Relaxed structures: Pt4Ag

Films of Pt4Ag were cut with (100), (110) or (101) faces. Each has the bulk's composition, and bare surfaces. Indices refer to the conventional cell of the ordered crystal (I4/m). On the cubic axes of the simpler crystal in which Ag and Pt aren't told apart, (100) is of the type {310}, (110) is of the type {210} and (101) is of the type {531}. The in-plane lattice was held at the bulk's, and all atoms relaxed.

Pt4Ag (I4/m), relaxed in r2SCAN+rVV10:
{"group": "I4/m", "cell": {"a": 6.315, "c": 3.859}, "sites": [["Ag", "2a", 0, 0, 0], ["Pt", "8h", 0.1053, 0.3045, 0.5]]}

The (100) surface of Pt4Ag (I4/m), 9.4 Å film, relaxed in r2SCAN:
15
Lattice="3.8434 0 0 0 6.3711 0 0 0 21.7084" pbc="T T F"
Pt 1.922 0.599 6.645
Pt 0 5.267 7.188
Ag 1.922 3.26 7.32
Pt 0 1.341 8.327
Pt 1.922 5.605 9.038
Pt 0 3.764 9.552
Pt 1.922 1.966 10.15
Ag 0 6.366 10.854
Pt 1.922 4.395 11.558
Pt 0 2.597 12.157
Pt 1.922 0.756 12.671
Pt 0 5.02 13.381
Ag 1.922 3.101 14.389
Pt 0 1.094 14.52
Pt 1.922 5.762 15.063

The (100) surface of Pt4Ag (I4/m), 9.4 Å film, relaxed in PBEsol:
15
Lattice="3.9026 0 0 0 6.2527 0 0 0 21.7084" pbc="T T F"
Pt 1.951 0.537 6.717
Pt 0 5.134 7.251
Ag 1.951 3.187 7.434
Pt 0 1.323 8.339
Pt 1.951 5.547 9.075
Pt 0 3.699 9.582
Pt 1.951 1.921 10.173
Ag 0 6.248 10.854
Pt 1.951 4.322 11.535
Pt 0 2.544 12.126
Pt 1.951 0.696 12.633
Pt 0 4.92 13.37
Ag 1.951 3.056 14.275
Pt 0 1.109 14.458
Pt 1.951 5.706 14.991

The (100) surface of Pt4Ag (I4/m), 9.4 Å film, relaxed in r2SCAN+rVV10:
15
Lattice="3.8584 0 0 0 6.3152 0 0 0 21.7084" pbc="T T F"
Pt 1.929 0.572 6.67
Pt 0 5.201 7.211
Ag 1.929 3.225 7.359
Pt 0 1.328 8.336
Pt 1.929 5.576 9.053
Pt 0 3.734 9.564
Pt 1.929 1.945 10.159
Ag 0 6.31 10.854
Pt 1.929 4.36 11.55
Pt 0 2.571 12.144
Pt 1.929 0.729 12.656
Pt 0 4.977 13.373
Ag 1.929 3.08 14.349
Pt 0 1.104 14.498
Pt 1.929 5.733 15.039

The (110) surface of Pt4Ag (I4/m), 13.3 Å film, relaxed in r2SCAN:
15
Lattice="3.8434 0 0 -1.9217 4.505 0 0 0 25.4265" pbc="T T F"
Pt 0 1.079 6.643
Pt 1.922 2.78 7.228
Ag 0 4.494 8.155
Pt 0 1.901 9.164
Pt 1.922 3.668 10.058
Pt 1.922 0.912 10.883
Pt 0 2.66 11.795
Ag 0 0.002 12.713
Pt 1.922 1.848 13.632
Pt 0 3.596 14.543
Pt 0 0.841 15.369
Pt 1.922 2.608 16.262
Ag 1.922 0.015 17.271
Pt 0 1.728 18.199
Pt 1.922 3.43 18.784

The (110) surface of Pt4Ag (I4/m), 13.3 Å film, relaxed in PBEsol:
15
Lattice="3.9026 0 0 -1.9513 4.4211 0 0 0 25.4265" pbc="T T F"
Pt 0 1.029 6.733
Pt 1.951 2.695 7.338
Ag 0 4.391 8.211
Pt 0 1.833 9.23
Pt 1.951 3.58 10.082
Pt 1.951 0.897 10.921
Pt 0 2.63 11.817
Ag 0 0.002 12.713
Pt 1.951 1.794 13.61
Pt 0 3.528 14.505
Pt 0 0.844 15.344
Pt 1.951 2.592 16.197
Ag 1.951 0.034 17.215
Pt 0 1.73 18.089
Pt 1.951 3.395 18.694

The (110) surface of Pt4Ag (I4/m), 13.3 Å film, relaxed in r2SCAN+rVV10:
15
Lattice="3.8584 0 0 -1.9292 4.4655 0 0 0 25.4265" pbc="T T F"
Pt 0 1.062 6.677
Pt 1.929 2.754 7.266
Ag 0 4.454 8.186
Pt 0 1.874 9.19
Pt 1.929 3.63 10.07
Pt 1.929 0.905 10.902
Pt 0 2.644 11.804
Ag 0 0.002 12.713
Pt 1.929 1.825 13.623
Pt 0 3.564 14.525
Pt 0 0.839 15.357
Pt 1.929 2.595 16.236
Ag 1.929 0.015 17.241
Pt 0 1.715 18.161
Pt 1.929 3.407 18.749

The (101) surface of Pt4Ag (I4/m), 9.9 Å film, relaxed in r2SCAN:
15
Lattice="4.8973 0.0232 0 -0.7763 4.8355 0 0 0 22.2523" pbc="T T F"
Pt 2.477 3.944 6.756
Pt 0.861 0.015 7.285
Ag 3.346 1.573 7.63
Pt 0.848 2.532 8.415
Pt 3.321 3.932 9.215
Pt 1.71 0.237 9.835
Pt 4.184 1.516 10.467
Ag 1.71 2.723 11.126
Pt 4.133 3.953 11.785
Pt 2.486 0.374 12.418
Pt 0.099 1.514 13.037
Pt 2.572 2.914 13.838
Ag 0.074 3.872 14.623
Pt 3.335 0.595 14.967
Pt 0.943 1.502 15.496

The (101) surface of Pt4Ag (I4/m), 9.9 Å film, relaxed in PBEsol:
15
Lattice="4.833 0.0005 0 -0.7883 4.7678 0 0 0 22.2523" pbc="T T F"
Pt 2.47 3.825 6.721
Pt 0.09 4.743 7.239
Ag 3.338 1.486 7.633
Pt 0.878 2.476 8.425
Pt 3.305 3.809 9.204
Pt 1.71 0.223 9.807
Pt 4.116 1.452 10.46
Ag 1.675 2.675 11.126
Pt 4.067 3.898 11.792
Pt 2.429 0.359 12.445
Pt 0.045 1.541 13.049
Pt 2.472 2.874 13.828
Ag 0.012 3.864 14.619
Pt 3.26 0.607 15.014
Pt 0.88 1.525 15.532

The (101) surface of Pt4Ag (I4/m), 9.9 Å film, relaxed in r2SCAN+rVV10:
15
Lattice="4.8645 0.0145 0 -0.7796 4.8016 0 0 0 22.2523" pbc="T T F"
Pt 2.483 3.879 6.739
Pt 0.098 4.798 7.267
Ag 3.346 1.526 7.636
Pt 0.864 2.503 8.425
Pt 3.312 3.873 9.21
Pt 1.71 0.231 9.825
Pt 4.152 1.487 10.466
Ag 1.694 2.7 11.126
Pt 4.1 3.927 11.787
Pt 2.457 0.367 12.427
Pt 0.075 1.527 13.042
Pt 2.523 2.897 13.828
Ag 0.041 3.874 14.616
Pt 3.289 0.602 14.985
Pt 0.905 1.521 15.513
